Relaxed structures: CaZn2

In CaZn2, every Zn atom was replaced by Cu, Ag or Au. Each began in the structure of CaZn2, and the atoms and the lattice relaxed within its symmetry.

CaZn2 (Imma), relaxed in r2SCAN:
{"group": "Imma", "cell": {"a": 4.54, "b": 7.321, "c": 7.443}, "sites": [["Ca", "4e", 0, 0.25, 0.9487], ["Zn", "8h", 0, 0.0631, 0.3361]]}

CaAu2 (Imma), held on the lattice of CaZn2, relaxed in r2SCAN:
{"group": "Imma", "cell": {"a": 4.54, "b": 7.321, "c": 7.442}, "sites": [["Au", "8h", 0, 0.0531, 0.3345], ["Ca", "4e", 0, 0.25, 0.9529]]}

CaAu2 (Imma), held on the lattice of CaZn2, relaxed in PBEsol:
{"group": "Imma", "cell": {"a": 4.506, "b": 7.233, "c": 7.388}, "sites": [["Au", "8h", 0, 0.0548, 0.335], ["Ca", "4e", 0, 0.25, 0.951]]}
